Relaxed structures: CdZn5S4Se2

A uniaxial stress strained CdZn5S4Se2 along [1-100]. Positive strain is tensile. Indices refer to the conventional cell of the ordered crystal (P3m1). The atoms and the rest of the lattice relaxed, so that the only stress is the imposed one.

CdZn5S4Se2 (P3m1), relaxed in MS2 (GPAW):
{"group": "P3m1", "cell": {"a": 3.921, "c": 19.356}, "sites": [["Cd", "1a", 0, 0, 0.4988], ["S", "1b", "1/3", "2/3", 0.2875], ["S", "1b", "1/3", "2/3", 0.958], ["S", "1c", "2/3", "1/3", 0.4449], ["S", "1c", "2/3", "1/3", 0.7999], ["Se", "1a", 0, 0, 0.1221], ["Se", "1a", 0, 0, 0.6344], ["Zn", "1a", 0, 0, 0.9957], ["Zn", "1b", "1/3", "2/3", 0.1672], ["Zn", "1b", "1/3", "2/3", 0.8373], ["Zn", "1c", "2/3", "1/3", 0.3246], ["Zn", "1c", "2/3", "1/3", 0.6796]]}

CdZn5S4Se2 (P3m1), -0.8% uniaxial strain along [1-100], relaxed in PBE (VASP):
{"group": "Cm", "cell": {"a": 6.818, "b": 3.982, "c": 19.594, "beta": 90.0}, "sites": [["Cd", "2a", 0.0023, 0, 0.5019], ["S", "2a", 0.167, 0.5, 0.5551], ["S", "2a", 0.1682, 0.5, 0.2002], ["S", "2a", 0.3315, 0, 0.7123], ["S", "2a", 0.3333, 0, 0.0422], ["Se", "2a", 0.0032, 0, 0.366], ["Se", "2a", 0.4964, 0.5, 0.8779], ["Zn", "2a", 0.166, 0.5, 0.675], ["Zn", "2a", 0.1683, 0.5, 0.3201], ["Zn", "2a", 0.3313, 0, 0.8322], ["Zn", "2a", 0.3337, 0, 0.1625], ["Zn", "2a", 0.4989, 0.5, 0.0046]]}

CdZn5S4Se2 (P3m1), +0.8% uniaxial strain along [1-100], relaxed in PBE (VASP):
{"group": "Cm", "cell": {"a": 6.928, "b": 3.957, "c": 19.533, "beta": 90.0}, "sites": [["Cd", "2a", 0.0026, 0, 0.4978], ["S", "2a", 0.1653, 0.5, 0.2879], ["S", "2a", 0.1661, 0.5, 0.958], ["S", "2a", 0.3341, 0, 0.4452], ["S", "2a", 0.3344, 0, 0.8], ["Se", "2a", 0.003, 0, 0.6342], ["Se", "2a", 0.4967, 0.5, 0.1223], ["Zn", "2a", 0.1648, 0.5, 0.1676], ["Zn", "2a", 0.1667, 0.5, 0.8372], ["Zn", "2a", 0.333, 0, 0.3249], ["Zn", "2a", 0.3349, 0, 0.6796], ["Zn", "2a", 0.4984, 0.5, 0.9952]]}

CdZn5S4Se2 (P3m1), +1.6% uniaxial strain along [1-100], relaxed in PBE (VASP):
{"group": "Cm", "cell": {"a": 6.983, "b": 3.945, "c": 19.502, "beta": 90.01}, "sites": [["Cd", "2a", 0.0049, 0, 0.5024], ["S", "2a", 0.1638, 0.5, 0.7119], ["S", "2a", 0.1653, 0.5, 0.0419], ["S", "2a", 0.3346, 0, 0.5547], ["S", "2a", 0.3359, 0, 0.2], ["Se", "2a", 0.0066, 0, 0.3657], ["Se", "2a", 0.4931, 0.5, 0.8775], ["Zn", "2a", 0.1625, 0.5, 0.8325], ["Zn", "2a", 0.1671, 0.5, 0.1629], ["Zn", "2a", 0.3325, 0, 0.6751], ["Zn", "2a", 0.3371, 0, 0.3205], ["Zn", "2a", 0.4967, 0.5, 0.0048]]}

CdZn5S4Se2 (P3m1), +1.6% uniaxial strain along [1-100], relaxed in MS2 (GPAW):
{"group": "Cm", "cell": {"a": 6.902, "b": 3.896, "c": 19.292, "beta": 90.02}, "sites": [["Cd", "2a", 0.0051, 0, 0.5016], ["S", "2a", 0.1634, 0.5, 0.7122], ["S", "2a", 0.1652, 0.5, 0.0418], ["S", "2a", 0.3346, 0, 0.5547], ["S", "2a", 0.3363, 0, 0.1999], ["Se", "2a", 0.0075, 0, 0.3655], ["Se", "2a", 0.4924, 0.5, 0.8776], ["Zn", "2a", 0.162, 0.5, 0.833], ["Zn", "2a", 0.1671, 0.5, 0.1629], ["Zn", "2a", 0.3325, 0, 0.6755], ["Zn", "2a", 0.3378, 0, 0.3207], ["Zn", "2a", 0.4961, 0.5, 0.0045]]}

CdZn5S4Se2 (P3m1), +1.6% uniaxial strain along [1-100], other dimensions held, relaxed in PBE (VASP):
{"group": "Cm", "cell": {"a": 6.983, "b": 3.968, "c": 19.564, "beta": 90.0}, "sites": [["Cd", "2a", 0.0037, 0, 0.5025], ["S", "2a", 0.1647, 0.5, 0.712], ["S", "2a", 0.1656, 0.5, 0.042], ["S", "2a", 0.3344, 0, 0.5546], ["S", "2a", 0.335, 0, 0.2], ["Se", "2a", 0.0046, 0, 0.3657], ["Se", "2a", 0.4951, 0.5, 0.8775], ["Zn", "2a", 0.1638, 0.5, 0.8325], ["Zn", "2a", 0.1669, 0.5, 0.1629], ["Zn", "2a", 0.3328, 0, 0.675], ["Zn", "2a", 0.3358, 0, 0.3206], ["Zn", "2a", 0.4976, 0.5, 0.0048]]}
